Relaxed structures: BaSrRu2O6

Hydrostatic pressure was applied to BaSrRu2O6. The atoms and the lattice relaxed at each pressure.

BaSrRu2O6 (Imm2), at 5 GPa, spin-polarized, relaxed in PBEsol (Quantum ESPRESSO):
{"group": "Imm2", "cell": {"a": 5.524, "b": 7.815, "c": 5.57}, "sites": [["Ba", "2a", 0, 0, 0.9996], ["O", "2a", 0, 0, 0.5332], ["O", "2b", 0, 0.5, 0.4433], ["O", "8e", 0.2426, 0.2742, 0.7574], ["Ru", "4d", 0, 0.2502, 0.4994], ["Sr", "2b", 0, 0.5, 0.9954]]}

BaSrRu2O6 (Imm2), at 10 GPa, spin-polarized, relaxed in PBEsol (Quantum ESPRESSO):
{"group": "Imm2", "cell": {"a": 5.48, "b": 7.752, "c": 5.531}, "sites": [["Ba", "2a", 0, 0, 0.9996], ["O", "2a", 0, 0, 0.5334], ["O", "2b", 0, 0.5, 0.4427], ["O", "8e", 0.2426, 0.2743, 0.7574], ["Ru", "4d", 0, 0.2502, 0.4995], ["Sr", "2b", 0, 0.5, 0.9958]]}

BaSrRu2O6 (Imm2), at 20 GPa, spin-polarized, relaxed in PBEsol (Quantum ESPRESSO):
{"group": "Imm2", "cell": {"a": 5.403, "b": 7.638, "c": 5.461}, "sites": [["Ba", "2a", 0, 0, 0.9995], ["O", "2a", 0, 0, 0.5327], ["O", "2b", 0, 0.5, 0.4421], ["O", "8e", 0.2426, 0.274, 0.7574], ["Ru", "4d", 0, 0.2502, 0.4999], ["Sr", "2b", 0, 0.5, 0.9964]]}
